Relaxed structures: IrAl8

Biaxial strain was applied to IrAl8 in the (110) plane. Positive strain is tensile. Indices refer to the conventional cell of the ordered crystal (I4/mmm). On the cubic axes of the simpler crystal in which Al and Ir aren't told apart, (110) is of the type {100}. The atoms and the rest of the lattice relaxed, so that the only stress is the imposed one.

IrAl8 (I4/mmm), relaxed in HISS:
{"group": "I4/mmm", "cell": {"a": 8.362, "c": 3.915}, "sites": [["Al", "8h", 0.1597, 0.1597, 0.5], ["Al", "8i", 0, 0.3242, 0], ["Ir", "2a", 0, 0, 0]]}

IrAl8 (I4/mmm), -0.75% biaxial strain in the (110) plane, relaxed in r2SCAN:
{"group": "Fmmm", "cell": {"a": 3.89, "b": 11.734, "c": 11.891}, "sites": [["Al", "8h", 0, 0.1604, 0.5], ["Al", "8i", 0, 0, 0.339], ["Al", "16m", 0, 0.1634, 0.1629], ["Ir", "4a", 0, 0, 0]]}

IrAl8 (I4/mmm), -0.75% biaxial strain in the (110) plane, relaxed in PBEsol:
{"group": "Fmmm", "cell": {"a": 3.901, "b": 11.754, "c": 11.917}, "sites": [["Al", "8h", 0, 0.16, 0.5], ["Al", "8i", 0, 0, 0.3394], ["Al", "16m", 0, 0.1632, 0.1626], ["Ir", "4a", 0, 0, 0]]}

IrAl8 (I4/mmm), -0.75% biaxial strain in the (110) plane, relaxed in HSE06:
{"group": "Fmmm", "cell": {"a": 3.901, "b": 11.777, "c": 11.936}, "sites": [["Al", "8h", 0, 0.1595, 0.5], ["Al", "8i", 0, 0, 0.3398], ["Al", "16m", 0, 0.1627, 0.1621], ["Ir", "4a", 0, 0, 0]]}

IrAl8 (I4/mmm), -0.75% biaxial strain in the (110) plane, relaxed in HISS:
{"group": "Fmmm", "cell": {"a": 3.885, "b": 11.737, "c": 11.889}, "sites": [["Al", "8h", 0, 0.1595, 0.5], ["Al", "8i", 0, 0, 0.3399], ["Al", "16m", 0, 0.1626, 0.162], ["Ir", "4a", 0, 0, 0]]}

IrAl8 (I4/mmm), -1.5% biaxial strain in the (110) plane, relaxed in r2SCAN:
{"group": "Fmmm", "cell": {"a": 3.861, "b": 11.646, "c": 11.952}, "sites": [["Al", "8h", 0, 0.1603, 0.5], ["Al", "8i", 0, 0, 0.3387], ["Al", "16m", 0, 0.1638, 0.1629], ["Ir", "4a", 0, 0, 0]]}

IrAl8 (I4/mmm), -1.5% biaxial strain in the (110) plane, relaxed in PBEsol:
{"group": "Fmmm", "cell": {"a": 3.872, "b": 11.665, "c": 11.982}, "sites": [["Al", "8h", 0, 0.1599, 0.5], ["Al", "8i", 0, 0, 0.339], ["Al", "16m", 0, 0.1636, 0.1626], ["Ir", "4a", 0, 0, 0]]}

IrAl8 (I4/mmm), -1.5% biaxial strain in the (110) plane, relaxed in HSE06:
{"group": "Fmmm", "cell": {"a": 3.871, "b": 11.688, "c": 12.002}, "sites": [["Al", "8h", 0, 0.1594, 0.5], ["Al", "8i", 0, 0, 0.3395], ["Al", "16m", 0, 0.1632, 0.162], ["Ir", "4a", 0, 0, 0]]}

IrAl8 (I4/mmm), -1.5% biaxial strain in the (110) plane, relaxed in HISS:
{"group": "Fmmm", "cell": {"a": 3.855, "b": 11.649, "c": 11.951}, "sites": [["Al", "8h", 0, 0.1594, 0.5], ["Al", "8i", 0, 0, 0.3395], ["Al", "16m", 0, 0.163, 0.162], ["Ir", "4a", 0, 0, 0]]}

IrAl8 (I4/mmm), -2.25% biaxial strain in the (110) plane, relaxed in r2SCAN:
{"group": "Fmmm", "cell": {"a": 3.831, "b": 11.557, "c": 12.011}, "sites": [["Al", "8h", 0, 0.1603, 0.5], ["Al", "8i", 0, 0, 0.3383], ["Al", "16m", 0, 0.1642, 0.1629], ["Ir", "4a", 0, 0, 0]]}

IrAl8 (I4/mmm), -2.25% biaxial strain in the (110) plane, relaxed in PBEsol:
{"group": "Fmmm", "cell": {"a": 3.842, "b": 11.576, "c": 12.05}, "sites": [["Al", "8h", 0, 0.1599, 0.5], ["Al", "8i", 0, 0, 0.3387], ["Al", "16m", 0, 0.1641, 0.1626], ["Ir", "4a", 0, 0, 0]]}

IrAl8 (I4/mmm), -2.25% biaxial strain in the (110) plane, relaxed in HSE06:
{"group": "Fmmm", "cell": {"a": 3.842, "b": 11.599, "c": 12.064}, "sites": [["Al", "8h", 0, 0.1594, 0.5], ["Al", "8i", 0, 0, 0.3391], ["Al", "16m", 0, 0.1636, 0.162], ["Ir", "4a", 0, 0, 0]]}

IrAl8 (I4/mmm), -2.25% biaxial strain in the (110) plane, relaxed in HISS:
{"group": "Fmmm", "cell": {"a": 3.826, "b": 11.56, "c": 12.007}, "sites": [["Al", "8h", 0, 0.1594, 0.5], ["Al", "8i", 0, 0, 0.3392], ["Al", "16m", 0, 0.1634, 0.1619], ["Ir", "4a", 0, 0, 0]]}

IrAl8 (I4/mmm), -2.25% biaxial strain in the (110) plane, other dimensions held, relaxed in r2SCAN:
{"group": "Fmmm", "cell": {"a": 3.831, "b": 11.557, "c": 11.823}, "sites": [["Al", "8h", 0, 0.161, 0.5], ["Al", "8i", 0, 0, 0.3382], ["Al", "16m", 0, 0.164, 0.1633], ["Ir", "4a", 0, 0, 0]]}

IrAl8 (I4/mmm), -2.25% biaxial strain in the (110) plane, other dimensions held, relaxed in PBEsol:
{"group": "Fmmm", "cell": {"a": 3.842, "b": 11.576, "c": 11.843}, "sites": [["Al", "8h", 0, 0.1606, 0.5], ["Al", "8i", 0, 0, 0.3385], ["Al", "16m", 0, 0.1638, 0.1631], ["Ir", "4a", 0, 0, 0]]}

IrAl8 (I4/mmm), -2.25% biaxial strain in the (110) plane, other dimensions held, relaxed in HSE06:
{"group": "Fmmm", "cell": {"a": 3.842, "b": 11.599, "c": 11.866}, "sites": [["Al", "8h", 0, 0.1601, 0.5], ["Al", "8i", 0, 0, 0.339], ["Al", "16m", 0, 0.1634, 0.1625], ["Ir", "4a", 0, 0, 0]]}

IrAl8 (I4/mmm), -2.25% biaxial strain in the (110) plane, other dimensions held, relaxed in HISS:
{"group": "Fmmm", "cell": {"a": 3.826, "b": 11.56, "c": 11.826}, "sites": [["Al", "8h", 0, 0.1601, 0.5], ["Al", "8i", 0, 0, 0.3391], ["Al", "16m", 0, 0.1632, 0.1624], ["Ir", "4a", 0, 0, 0]]}
